Relaxed structures: Hf3Zr2TaN6

One point defect at a time was put into Hf3Zr2TaN6: Hf-on-Zr antisite (site 2 of 2); Hf vacancy (site 3 of 3); Ta-on-Hf antisite (site 3 of 3). The perfect cell has 48 atoms. Its lattice was held, and the atoms relaxed.

A neutral Hf-on-Zr antisite (site 2 of 2) in Hf3Zr2TaN6 (P3m1), 48-atom cell, relaxed in r2SCAN:
{"group": "P3m1", "cell": {"a": 6.244, "c": 16.433}, "sites": [["Hf", "1a", 0, 0, 0.5823], ["Hf", "1a", 0, 0, 0.9181], ["Hf", "1c", "2/3", "1/3", 0.0821], ["Hf", "1c", "2/3", "1/3", 0.4176], ["Hf", "3d", 0.1667, 0.3334, 0.0821], ["Hf", "3d", 0.1667, 0.3335, 0.4172], ["Hf", "3d", 0.5, 0, 0.9182], ["N", "1b", "1/3", "2/3", 0.0015], ["N", "1b", "1/3", "2/3", 0.1697], ["N", "1b", "1/3", "2/3", 0.3293], ["N", "1b", "1/3", "2/3", 0.4967], ["N", "1b", "1/3", "2/3", 0.6661], ["N", "1b", "1/3", "2/3", 0.8367], ["N", "3d", 0.3302, 0.1651, 0.4973], ["N", "3d", 0.3303, 0.1651, 0.6655], ["N", "3d", 0.3332, 0.1666, 0.0015], ["N", "3d", 0.3333, 0.1666, 0.1697], ["N", "3d", 0.3335, 0.1668, 0.8365], ["N", "3d", 0.3338, 0.1669, 0.3295], ["Ta", "1a", 0, 0, 0.2498], ["Ta", "3d", 0.5001, 0.0001, 0.2497], ["Zr", "1c", "2/3", "1/3", 0.7503], ["Zr", "3d", 0.0003, 0.5002, 0.582], ["Zr", "3d", 0.1668, 0.3335, 0.7507]]}

A neutral Hf-on-Zr antisite (site 2 of 2) in Hf3Zr2TaN6 (P3m1), 48-atom cell, relaxed in PBEsol:
{"group": "P3m1", "cell": {"a": 6.21, "c": 16.308}, "sites": [["Hf", "1a", 0, 0, 0.5825], ["Hf", "1a", 0, 0, 0.9179], ["Hf", "1c", "2/3", "1/3", 0.0824], ["Hf", "1c", "2/3", "1/3", 0.4174], ["Hf", "3d", "1/6", 0.3333, 0.0824], ["Hf", "3d", 0.1667, 0.3334, 0.417], ["Hf", "3d", 0.5, 0, 0.918], ["N", "1b", "1/3", "2/3", 0.0015], ["N", "1b", "1/3", "2/3", 0.1699], ["N", "1b", "1/3", "2/3", 0.3291], ["N", "1b", "1/3", "2/3", 0.497], ["N", "1b", "1/3", "2/3", 0.6663], ["N", "1b", "1/3", "2/3", 0.8361], ["N", "3d", 0.3307, 0.1654, 0.6658], ["N", "3d", 0.3308, 0.1654, 0.4976], ["N", "3d", 0.3333, 0.1666, 0.0015], ["N", "3d", 0.3333, 0.1666, 0.1699], ["N", "3d", 0.3336, 0.1668, 0.8359], ["N", "3d", 0.3337, 0.1669, 0.3293], ["Ta", "1a", 0, 0, 0.2498], ["Ta", "3d", 0.5, 0.0001, 0.2497], ["Zr", "1c", "2/3", "1/3", 0.7502], ["Zr", "3d", 0.0004, 0.5002, 0.5823], ["Zr", "3d", 0.1667, 0.3334, 0.7506]]}

A neutral Hf-on-Zr antisite (site 2 of 2) in Hf3Zr2TaN6 (P3m1), 48-atom cell, relaxed in r2SCAN+rVV10:
{"group": "P3m1", "cell": {"a": 6.23, "c": 16.397}, "sites": [["Hf", "1a", 0, 0, 0.5823], ["Hf", "1a", 0, 0, 0.9182], ["Hf", "1c", "2/3", "1/3", 0.0821], ["Hf", "1c", "2/3", "1/3", 0.4175], ["Hf", "3d", 0.1667, 0.3334, 0.0822], ["Hf", "3d", 0.1667, 0.3335, 0.4171], ["Hf", "3d", 0.5, 0, 0.9183], ["N", "1b", "1/3", "2/3", 0.0016], ["N", "1b", "1/3", "2/3", 0.1696], ["N", "1b", "1/3", "2/3", 0.3293], ["N", "1b", "1/3", "2/3", 0.4967], ["N", "1b", "1/3", "2/3", 0.6661], ["N", "1b", "1/3", "2/3", 0.8367], ["N", "3d", 0.3302, 0.1651, 0.4973], ["N", "3d", 0.3303, 0.1651, 0.6655], ["N", "3d", 0.3332, 0.1666, 0.0016], ["N", "3d", 0.3333, 0.1666, 0.1697], ["N", "3d", 0.3335, 0.1668, 0.8365], ["N", "3d", 0.3338, 0.1669, 0.3295], ["Ta", "1a", 0, 0, 0.2497], ["Ta", "3d", 0.5001, 0.0001, 0.2496], ["Zr", "1c", "2/3", "1/3", 0.7504], ["Zr", "3d", 0.0003, 0.5002, 0.582], ["Zr", "3d", 0.1668, 0.3335, 0.7507]]}

A neutral Hf vacancy (site 3 of 3) in Hf3Zr2TaN6 (P3m1), 48-atom cell, relaxed in r2SCAN:
{"group": "P3m1", "cell": {"a": 6.244, "c": 16.433}, "sites": [["Hf", "1a", 0, 0, 0.4163], ["Hf", "1b", "1/3", "2/3", 0.9145], ["Hf", "3d", 0.0131, 0.5065, 0.0837], ["Hf", "3d", 0.3277, 0.1639, 0.9202], ["Hf", "3d", 0.5003, 0.0005, 0.4159], ["N", "1c", "2/3", "1/3", 0.0045], ["N", "1c", "2/3", "1/3", 0.1683], ["N", "1c", "2/3", "1/3", 0.329], ["N", "1c", "2/3", "1/3", 0.4958], ["N", "1c", "2/3", "1/3", 0.667], ["N", "1c", "2/3", "1/3", 0.8378], ["N", "3d", 0.1639, 0.3279, 0.3296], ["N", "3d", 0.1661, 0.3322, 0.8359], ["N", "3d", 0.1666, 0.3331, 0.6661], ["N", "3d", 0.1675, 0.335, 0.4956], ["N", "3d", 0.1738, 0.3475, 0.1718], ["N", "3d", 0.1738, 0.3477, 0.9996], ["Ta", "1b", "1/3", "2/3", 0.2529], ["Ta", "3d", 0.3292, 0.1646, 0.2465], ["Zr", "1a", 0, 0, 0.7524], ["Zr", "1b", "1/3", "2/3", 0.5823], ["Zr", "3d", 0.3332, 0.1666, 0.5811], ["Zr", "3d", 0.5007, 0.0014, 0.7528]]}

A neutral Hf vacancy (site 3 of 3) in Hf3Zr2TaN6 (P3m1), 48-atom cell, relaxed in PBEsol:
{"group": "P3m1", "cell": {"a": 6.21, "c": 16.308}, "sites": [["Hf", "1b", "1/3", "2/3", 0.4161], ["Hf", "1c", "2/3", "1/3", 0.9145], ["Hf", "3d", 0.1691, 0.3381, 0.9204], ["Hf", "3d", 0.3328, 0.1664, 0.4158], ["Hf", "3d", 0.3446, 0.1723, 0.0835], ["N", "1a", 0, 0, 0.0042], ["N", "1a", 0, 0, 0.1686], ["N", "1a", 0, 0, 0.3284], ["N", "1a", 0, 0, 0.4962], ["N", "1a", 0, 0, 0.6669], ["N", "1a", 0, 0, 0.8373], ["N", "3d", 0.0017, 0.5009, 0.8356], ["N", "3d", 0.0051, 0.5025, 0.3294], ["N", "3d", 0.5, 0, 0.6662], ["N", "3d", 0.5007, 0.0014, 0.4962], ["N", "3d", 0.5064, 0.0127, 0.1719], ["N", "3d", 0.5066, 0.0132, 0.9999], ["Ta", "1c", "2/3", "1/3", 0.2528], ["Ta", "3d", 0.1685, 0.3371, 0.2465], ["Zr", "1b", "1/3", "2/3", 0.7521], ["Zr", "1c", "2/3", "1/3", 0.5824], ["Zr", "3d", 0.1667, 0.3335, 0.5815], ["Zr", "3d", 0.3322, 0.1661, 0.7524]]}

A neutral Hf vacancy (site 3 of 3) in Hf3Zr2TaN6 (P3m1), 48-atom cell, relaxed in r2SCAN+rVV10:
{"group": "P3m1", "cell": {"a": 6.23, "c": 16.397}, "sites": [["Hf", "1b", "1/3", "2/3", 0.4162], ["Hf", "1c", "2/3", "1/3", 0.9147], ["Hf", "3d", 0.1694, 0.3388, 0.9204], ["Hf", "3d", 0.3328, 0.1664, 0.4158], ["Hf", "3d", 0.346, 0.173, 0.0837], ["N", "1a", 0, 0, 0.0046], ["N", "1a", 0, 0, 0.1682], ["N", "1a", 0, 0, 0.329], ["N", "1a", 0, 0, 0.4958], ["N", "1a", 0, 0, 0.667], ["N", "1a", 0, 0, 0.8379], ["N", "3d", 0.0002, 0.5001, 0.6662], ["N", "3d", 0.0012, 0.5006, 0.8359], ["N", "3d", 0.0054, 0.5027, 0.3296], ["N", "3d", 0.5009, 0.0017, 0.4956], ["N", "3d", 0.5068, 0.0136, 0.1716], ["N", "3d", 0.5069, 0.0138, 0.9998], ["Ta", "1c", "2/3", "1/3", 0.2528], ["Ta", "3d", 0.1688, 0.3375, 0.2464], ["Zr", "1b", "1/3", "2/3", 0.7524], ["Zr", "1c", "2/3", "1/3", 0.5823], ["Zr", "3d", 0.1667, 0.3335, 0.5811], ["Zr", "3d", 0.332, 0.166, 0.7528]]}

A neutral Ta-on-Hf antisite (site 3 of 3) in Hf3Zr2TaN6 (P3m1), 48-atom cell, relaxed in r2SCAN:
{"group": "P3m1", "cell": {"a": 6.244, "c": 16.433}, "sites": [["Hf", "1a", 0, 0, 0.4174], ["Hf", "1b", "1/3", "2/3", 0.9183], ["Hf", "3d", 0.3334, 0.1667, 0.9178], ["Hf", "3d", 0.5001, 0.0002, 0.4171], ["Hf", "3d", 0.5007, 0.0014, 0.0825], ["N", "1c", "2/3", "1/3", 0.0014], ["N", "1c", "2/3", "1/3", 0.1698], ["N", "1c", "2/3", "1/3", 0.3297], ["N", "1c", "2/3", "1/3", 0.4969], ["N", "1c", "2/3", "1/3", 0.6663], ["N", "1c", "2/3", "1/3", 0.837], ["N", "3d", 0.1632, 0.3264, 0.1687], ["N", "3d", 0.1649, 0.3298, 0.0016], ["N", "3d", 0.1666, 0.3332, 0.6663], ["N", "3d", 0.1669, 0.3338, 0.4967], ["N", "3d", 0.1671, 0.3342, 0.3293], ["N", "3d", 0.1674, 0.3348, 0.8368], ["Ta", "1a", 0, 0, 0.0812], ["Ta", "1b", "1/3", "2/3", 0.2492], ["Ta", "3d", 0.3322, 0.1661, 0.2498], ["Zr", "1a", 0, 0, 0.7512], ["Zr", "1b", "1/3", "2/3", 0.5821], ["Zr", "3d", 0.3333, 0.1666, 0.582], ["Zr", "3d", 0.5002, 0.0004, 0.7511]]}

A neutral Ta-on-Hf antisite (site 3 of 3) in Hf3Zr2TaN6 (P3m1), 48-atom cell, relaxed in PBEsol:
{"group": "P3m1", "cell": {"a": 6.21, "c": 16.308}, "sites": [["Hf", "1a", 0, 0, 0.4171], ["Hf", "1b", "1/3", "2/3", 0.9183], ["Hf", "3d", 0.3334, 0.1667, 0.9177], ["Hf", "3d", 0.5, 0.0001, 0.417], ["Hf", "3d", 0.5006, 0.0013, 0.0827], ["N", "1c", "2/3", "1/3", 0.0015], ["N", "1c", "2/3", "1/3", 0.17], ["N", "1c", "2/3", "1/3", 0.3294], ["N", "1c", "2/3", "1/3", 0.4972], ["N", "1c", "2/3", "1/3", 0.6664], ["N", "1c", "2/3", "1/3", 0.8364], ["N", "3d", 0.1631, 0.3263, 0.1688], ["N", "3d", 0.1646, 0.3292, 0.002], ["N", "3d", 0.1666, 0.3332, 0.6665], ["N", "3d", 0.1668, 0.3336, 0.497], ["N", "3d", 0.1672, 0.3344, 0.329], ["N", "3d", 0.1673, 0.3346, 0.8364], ["Ta", "1a", 0, 0, 0.0815], ["Ta", "1b", "1/3", "2/3", 0.249], ["Ta", "3d", 0.3326, 0.1663, 0.2498], ["Zr", "1a", 0, 0, 0.751], ["Zr", "1b", "1/3", "2/3", 0.5823], ["Zr", "3d", 0.3333, 0.1666, 0.5822], ["Zr", "3d", 0.5001, 0.0002, 0.7509]]}

A neutral Ta-on-Hf antisite (site 3 of 3) in Hf3Zr2TaN6 (P3m1), 48-atom cell, relaxed in r2SCAN+rVV10:
{"group": "P3m1", "cell": {"a": 6.23, "c": 16.397}, "sites": [["Hf", "1a", 0, 0, 0.4173], ["Hf", "1b", "1/3", "2/3", 0.9184], ["Hf", "3d", 0.3334, 0.1667, 0.9178], ["Hf", "3d", 0.5001, 0.0002, 0.417], ["Hf", "3d", 0.5007, 0.0014, 0.0826], ["N", "1c", "2/3", "1/3", 0.0014], ["N", "1c", "2/3", "1/3", 0.1697], ["N", "1c", "2/3", "1/3", 0.3297], ["N", "1c", "2/3", "1/3", 0.4969], ["N", "1c", "2/3", "1/3", 0.6663], ["N", "1c", "2/3", "1/3", 0.837], ["N", "3d", 0.1632, 0.3265, 0.1687], ["N", "3d", 0.1649, 0.3298, 0.0017], ["N", "3d", 0.1666, 0.3332, 0.6663], ["N", "3d", 0.1669, 0.3338, 0.4966], ["N", "3d", 0.1671, 0.3342, 0.3293], ["N", "3d", 0.1674, 0.3348, 0.8369], ["Ta", "1a", 0, 0, 0.0812], ["Ta", "1b", "1/3", "2/3", 0.2491], ["Ta", "3d", 0.3322, 0.1661, 0.2498], ["Zr", "1a", 0, 0, 0.7512], ["Zr", "1b", "1/3", "2/3", 0.582], ["Zr", "3d", 0.3333, 0.1666, 0.5819], ["Zr", "3d", 0.5002, 0.0004, 0.7511]]}
